Relaxed structures: Y2CuGe6

A uniaxial stress strained Y2CuGe6 along [010]. Positive strain is tensile. The atoms and the rest of the lattice relaxed, so that the only stress is the imposed one.

Y2CuGe6 (Amm2), relaxed in r2SCAN (VASP):
{"group": "Amm2", "cell": {"a": 4.09, "b": 4.004, "c": 21.332}, "sites": [["Cu", "2b", 0.5, 0, 0.4447], ["Ge", "2a", 0, 0, 0.2701], ["Ge", "2a", 0, 0, 0.3853], ["Ge", "2b", 0.5, 0, 0.1244], ["Ge", "2b", 0.5, 0, 0.5531], ["Ge", "2b", 0.5, 0, 0.7691], ["Ge", "2b", 0.5, 0, 0.8847], ["Y", "2a", 0, 0, 0.0011], ["Y", "2a", 0, 0, 0.6662]]}

Y2CuGe6 (Amm2), -2% uniaxial strain along [010], relaxed in r2SCAN (VASP):
{"group": "Amm2", "cell": {"a": 4.113, "b": 3.924, "c": 21.417}, "sites": [["Cu", "2b", 0.5, 0, 0.445], ["Ge", "2a", 0, 0, 0.2707], ["Ge", "2a", 0, 0, 0.3855], ["Ge", "2b", 0.5, 0, 0.1245], ["Ge", "2b", 0.5, 0, 0.5529], ["Ge", "2b", 0.5, 0, 0.7688], ["Ge", "2b", 0.5, 0, 0.8838], ["Y", "2a", 0, 0, 0.0012], ["Y", "2a", 0, 0, 0.6664]]}

Y2CuGe6 (Amm2), -2% uniaxial strain along [010], relaxed in PBEsol (VASP):
{"group": "Amm2", "cell": {"a": 4.072, "b": 3.902, "c": 21.22}, "sites": [["Cu", "2b", 0.5, 0, 0.4457], ["Ge", "2a", 0, 0, 0.2691], ["Ge", "2a", 0, 0, 0.3853], ["Ge", "2b", 0.5, 0, 0.1273], ["Ge", "2b", 0.5, 0, 0.554], ["Ge", "2b", 0.5, 0, 0.767], ["Ge", "2b", 0.5, 0, 0.8832], ["Y", "2a", 0, 0, 0.0022], ["Y", "2a", 0, 0, 0.6651]]}

Y2CuGe6 (Amm2), -1% uniaxial strain along [010], relaxed in r2SCAN (VASP):
{"group": "Amm2", "cell": {"a": 4.102, "b": 3.964, "c": 21.376}, "sites": [["Cu", "2b", 0.5, 0, 0.4448], ["Ge", "2a", 0, 0, 0.2705], ["Ge", "2a", 0, 0, 0.3855], ["Ge", "2b", 0.5, 0, 0.1244], ["Ge", "2b", 0.5, 0, 0.553], ["Ge", "2b", 0.5, 0, 0.7689], ["Ge", "2b", 0.5, 0, 0.8843], ["Y", "2a", 0, 0, 0.0012], ["Y", "2a", 0, 0, 0.6663]]}

Y2CuGe6 (Amm2), -1% uniaxial strain along [010], relaxed in PBEsol (VASP):
{"group": "Amm2", "cell": {"a": 4.057, "b": 3.941, "c": 21.185}, "sites": [["Cu", "2b", 0.5, 0, 0.4456], ["Ge", "2a", 0, 0, 0.2687], ["Ge", "2a", 0, 0, 0.3851], ["Ge", "2b", 0.5, 0, 0.1272], ["Ge", "2b", 0.5, 0, 0.5541], ["Ge", "2b", 0.5, 0, 0.7672], ["Ge", "2b", 0.5, 0, 0.8838], ["Y", "2a", 0, 0, 0.0021], ["Y", "2a", 0, 0, 0.6651]]}

Y2CuGe6 (Amm2), +1% uniaxial strain along [010], relaxed in r2SCAN (VASP):
{"group": "Amm2", "cell": {"a": 4.081, "b": 4.044, "c": 21.29}, "sites": [["Cu", "2b", 0.5, 0, 0.4446], ["Ge", "2a", 0, 0, 0.2698], ["Ge", "2a", 0, 0, 0.3852], ["Ge", "2b", 0.5, 0, 0.1243], ["Ge", "2b", 0.5, 0, 0.5533], ["Ge", "2b", 0.5, 0, 0.7692], ["Ge", "2b", 0.5, 0, 0.8852], ["Y", "2a", 0, 0, 0.001], ["Y", "2a", 0, 0, 0.6662]]}

Y2CuGe6 (Amm2), +1% uniaxial strain along [010], relaxed in PBEsol (VASP):
{"group": "Amm2", "cell": {"a": 4.031, "b": 4.021, "c": 21.112}, "sites": [["Cu", "2b", 0.5, 0, 0.5546], ["Ge", "2a", 0, 0, 0.6153], ["Ge", "2a", 0, 0, 0.732], ["Ge", "2b", 0.5, 0, 0.1152], ["Ge", "2b", 0.5, 0, 0.2322], ["Ge", "2b", 0.5, 0, 0.4457], ["Ge", "2b", 0.5, 0, 0.873], ["Y", "2a", 0, 0, 0.3349], ["Y", "2a", 0, 0, 0.9981]]}

Y2CuGe6 (Amm2), +2% uniaxial strain along [010], relaxed in r2SCAN (VASP):
{"group": "Amm2", "cell": {"a": 4.071, "b": 4.084, "c": 21.252}, "sites": [["Cu", "2b", 0.5, 0, 0.5555], ["Ge", "2a", 0, 0, 0.6149], ["Ge", "2a", 0, 0, 0.7305], ["Ge", "2b", 0.5, 0, 0.1144], ["Ge", "2b", 0.5, 0, 0.2306], ["Ge", "2b", 0.5, 0, 0.4466], ["Ge", "2b", 0.5, 0, 0.8758], ["Y", "2a", 0, 0, 0.3338], ["Y", "2a", 0, 0, 0.999]]}

Y2CuGe6 (Amm2), +2% uniaxial strain along [010], relaxed in PBEsol (VASP):
{"group": "Amm2", "cell": {"a": 4.02, "b": 4.061, "c": 21.075}, "sites": [["Cu", "2b", 0.5, 0, 0.5547], ["Ge", "2a", 0, 0, 0.6155], ["Ge", "2a", 0, 0, 0.7324], ["Ge", "2b", 0.5, 0, 0.1147], ["Ge", "2b", 0.5, 0, 0.232], ["Ge", "2b", 0.5, 0, 0.4456], ["Ge", "2b", 0.5, 0, 0.8732], ["Y", "2a", 0, 0, 0.335], ["Y", "2a", 0, 0, 0.9981]]}

Y2CuGe6 (Amm2), +2% uniaxial strain along [010], other dimensions held, relaxed in r2SCAN (VASP):
{"group": "Amm2", "cell": {"a": 4.09, "b": 4.084, "c": 21.334}, "sites": [["Cu", "2b", 0.5, 0, 0.4445], ["Ge", "2a", 0, 0, 0.2698], ["Ge", "2a", 0, 0, 0.3853], ["Ge", "2b", 0.5, 0, 0.124], ["Ge", "2b", 0.5, 0, 0.5532], ["Ge", "2b", 0.5, 0, 0.7695], ["Ge", "2b", 0.5, 0, 0.8856], ["Y", "2a", 0, 0, 0.0009], ["Y", "2a", 0, 0, 0.6663]]}

Y2CuGe6 (Amm2), +2% uniaxial strain along [010], other dimensions held, relaxed in PBEsol (VASP):
{"group": "Amm2", "cell": {"a": 4.044, "b": 4.061, "c": 21.15}, "sites": [["Cu", "2b", 0.5, 0, 0.5548], ["Ge", "2a", 0, 0, 0.6153], ["Ge", "2a", 0, 0, 0.7321], ["Ge", "2b", 0.5, 0, 0.1148], ["Ge", "2b", 0.5, 0, 0.232], ["Ge", "2b", 0.5, 0, 0.4457], ["Ge", "2b", 0.5, 0, 0.8733], ["Y", "2a", 0, 0, 0.3349], ["Y", "2a", 0, 0, 0.9982]]}
